Relaxed structures: K2GeF6

Biaxial strain was applied to K2GeF6 in the (0001) plane. Positive strain is tensile. The atoms and the rest of the lattice relaxed, so that the only stress is the imposed one.

K2GeF6 (P-3m1), relaxed in vdW-DF-cx (SIESTA):
{"group": "P-3m1", "cell": {"a": 5.687, "c": 4.703}, "sites": [["F", "6i", 0.1558, 0.3116, 0.2199], ["Ge", "1a", 0, 0, 0], ["K", "2d", "1/3", "2/3", 0.7187]]}

K2GeF6 (P-3m1), -1.2% biaxial strain in the (0001) plane, relaxed in PBEsol (VASP):
{"group": "P-3m1", "cell": {"a": 5.561, "c": 4.683}, "sites": [["F", "6i", 0.156, 0.312, 0.2185], ["Ge", "1a", 0, 0, 0], ["K", "2d", "1/3", "2/3", 0.7008]]}

K2GeF6 (P-3m1), -1.2% biaxial strain in the (0001) plane, relaxed in vdW-DF-cx (SIESTA):
{"group": "P-3m1", "cell": {"a": 5.619, "c": 4.732}, "sites": [["F", "6i", 0.1572, 0.3144, 0.2192], ["Ge", "1a", 0, 0, 0], ["K", "2d", "1/3", "2/3", 0.7152]]}

K2GeF6 (P-3m1), +1.2% biaxial strain in the (0001) plane, relaxed in PBEsol (VASP):
{"group": "P-3m1", "cell": {"a": 5.696, "c": 4.613}, "sites": [["F", "6i", 0.1533, 0.3066, 0.2201], ["Ge", "1a", 0, 0, 0], ["K", "2d", "1/3", "2/3", 0.7062]]}

K2GeF6 (P-3m1), +1.2% biaxial strain in the (0001) plane, relaxed in vdW-DF-cx (SIESTA):
{"group": "P-3m1", "cell": {"a": 5.756, "c": 4.681}, "sites": [["F", "6i", 0.1544, 0.3089, 0.2202], ["Ge", "1a", 0, 0, 0], ["K", "2d", "1/3", "2/3", 0.7224]]}

K2GeF6 (P-3m1), +2.4% biaxial strain in the (0001) plane, relaxed in PBEsol (VASP):
{"group": "P-3m1", "cell": {"a": 5.764, "c": 4.584}, "sites": [["F", "6i", 0.1519, 0.3039, 0.2207], ["Ge", "1a", 0, 0, 0], ["K", "2d", "1/3", "2/3", 0.7086]]}

K2GeF6 (P-3m1), +2.4% biaxial strain in the (0001) plane, relaxed in vdW-DF-cx (SIESTA):
{"group": "P-3m1", "cell": {"a": 5.824, "c": 4.665}, "sites": [["F", "6i", 0.1531, 0.3061, 0.2203], ["Ge", "1a", 0, 0, 0], ["K", "2d", "1/3", "2/3", 0.7248]]}

K2GeF6 (P-3m1), +2.4% biaxial strain in the (0001) plane, other dimensions held, relaxed in PBEsol (VASP):
{"group": "P-3m1", "cell": {"a": 5.764, "c": 4.645}, "sites": [["F", "6i", 0.1517, 0.3034, 0.2187], ["Ge", "1a", 0, 0, 0], ["K", "2d", "1/3", "2/3", 0.7086]]}

K2GeF6 (P-3m1), +2.4% biaxial strain in the (0001) plane, other dimensions held, relaxed in vdW-DF-cx (SIESTA):
{"group": "P-3m1", "cell": {"a": 5.824, "c": 4.703}, "sites": [["F", "6i", 0.1529, 0.3058, 0.2192], ["Ge", "1a", 0, 0, 0], ["K", "2d", "1/3", "2/3", 0.7249]]}
